NaGeAs (P3m1)

This crystal was built from KGeAs (P3m1) by replacing K by Na.

How was it computed?
r2SCAN: meta-GGA DFT (VASP), gave the structure
HSE06: hybrid DFT (VASP), at the r2SCAN geometry

Computing times, on virtual CPUs of a shared Intel Xeon server
Method | k-points | One run
r2SCAN (VASP) | 8×8×4 | not given
r2SCAN+D3(BJ) (GPAW) | 8×8×4 | 39 s on 2 CPUs
SCAN+rVV10 (VASP) | 8×8×4 | not given
HSE06 (VASP) | 5×5×3 | not given
sX-LDA (VASP) | 5×5×3 | not given
RPA@r2SCAN (VASP) | n/a | not given
One run is the wall time to compute the 3-atom cell from scratch, at fixed geometry with those k-points, plus any analysis of its bands, orbitals and charges, which differs between methods. The RPA's time for a cell covers about twenty starts of its program, on the primitive cell and several k-meshes, which count as one run.

A mobility here is the drift mobility that phonons alone allow, with no impurities, defects or alloy disorder; a Hall mobility can be 0.6 to 2 times that. It is from the Boltzmann equation at the r2SCAN geometry, with bands fitted to a separate HSE06 run and spin–orbit coupling added. The phonons and couplings are PBEsol's, as the program for them takes no meta-GGA. The phonons are adjusted to match the speeds of sound and zone-centre vibrations of r2SCAN (VASP), and PBEsol's permittivity is lowered by a rule tuned to measured ones. In tests with r2SCAN the mobility was 0.7 to 1.2 times the highest measured one for the purest crystals (Si, Ge, GaAs and InP). Across 33 crystals this ratio was typically 1.3, as it was with PBEsol, and between 0.8 and 5 in four cases out of five. A change of under about 10% can be numerical.

Where are the atoms?
The crystal is trigonal (P3m1). Its primitive cell in POSCAR format:
NaGeAs
1.0
3.7723 0 0
-1.8862 3.2669 0
0 0 5.7114
Na Ge As
1 1 1
Direct
0 0 0.9987
0.3333 0.6667 0.4059
0.6667 0.3333 0.6226

What does the calculation predict?
Method | Band gap (eV) | Formation energy (eV/atom) | Volume per atom (Å³) | Electron mobility at 300 K (mean over directions), in cm²/(V s)
r2SCAN | 0.58 | −0.349 | 23.46 | 277
HSE06 | 0.77 | n/a | n/a | n/a

In r2SCAN the gap is indirect; the valence edge is mainly As p and Ge p. Local-orbital LDA in the program GPAW disagrees on the band gap, giving 0.15 eV. All-electron WC in the program Elk disagrees on the band gap, giving 0.19 eV.

What is known of its stability?
At 0 K, r2SCAN finds no imaginary vibration at the zone centre. The RPA's numerical error is about 5 meV per atom in a crystal with a clear gap and 15 in one without, or at times three times that, so it doesn't resolve smaller differences. In RPA@r2SCAN (VASP), at the r2SCAN geometry, this crystal's formation energy from the elements is −0.332 eV/atom.